Relaxed structures: HfZrCoSi2

In HfZrCoSi2, every Hf atom was replaced by Ti, Nb or Ta. Each began in the structure of HfZrCoSi2, and the atoms and the lattice relaxed within its symmetry.

TiZrCoSi2 (C2/m), relaxed in PBEsol (VASP):
{"group": "C2/m", "cell": {"a": 9.761, "b": 3.71, "c": 9.076, "beta": 117.64}, "sites": [["Co", "4i", 0.2221, 0.5, 0.8758], ["Si", "4i", 0.0125, 0.5, 0.3694], ["Si", "4i", 0.1374, 0.5, 0.0684], ["Ti", "4i", 0.0008, 0, 0.8321], ["Zr", "4i", 0.1895, 0, 0.6045]]}

NbZrCoSi2 (C2/m), relaxed in PBEsol (VASP):
{"group": "C2/m", "cell": {"a": 9.877, "b": 3.691, "c": 9.168, "beta": 118.12}, "sites": [["Co", "4i", 0.2225, 0.5, 0.8754], ["Nb", "4i", 0.006, 0, 0.1729], ["Si", "4i", 0.0122, 0.5, 0.3731], ["Si", "4i", 0.1381, 0.5, 0.0656], ["Zr", "4i", 0.1933, 0, 0.6073]]}

TaZrCoSi2 (C2/m), relaxed in PBEsol (VASP):
{"group": "C2/m", "cell": {"a": 9.831, "b": 3.702, "c": 9.148, "beta": 118.13}, "sites": [["Co", "4i", 0.2225, 0.5, 0.8763], ["Si", "4i", 0.0122, 0.5, 0.3732], ["Si", "4i", 0.1381, 0.5, 0.0669], ["Ta", "4i", 0.0051, 0, 0.1723], ["Zr", "4i", 0.1931, 0, 0.6065]]}

TaZrCoSi2 (C2/m), held on the lattice of HfZrCoSi2, relaxed in r2SCAN (VASP):
{"group": "C2/m", "cell": {"a": 9.842, "b": 3.853, "c": 9.368, "beta": 118.55}, "sites": [["Co", "4i", 0.2236, 0.5, 0.8796], ["Si", "4i", 0.0118, 0.5, 0.3707], ["Si", "4i", 0.1399, 0.5, 0.0681], ["Ta", "4i", 0.0032, 0, 0.1701], ["Zr", "4i", 0.1913, 0, 0.6054]]}

TaZrCoSi2 (C2/m), held on the lattice of HfZrCoSi2, relaxed in PBEsol (VASP):
{"group": "C2/m", "cell": {"a": 9.781, "b": 3.84, "c": 9.322, "beta": 118.43}, "sites": [["Co", "4i", 0.2233, 0.5, 0.8778], ["Si", "4i", 0.0128, 0.5, 0.3713], ["Si", "4i", 0.1404, 0.5, 0.0686], ["Ta", "4i", 0.0033, 0, 0.1705], ["Zr", "4i", 0.1908, 0, 0.6053]]}
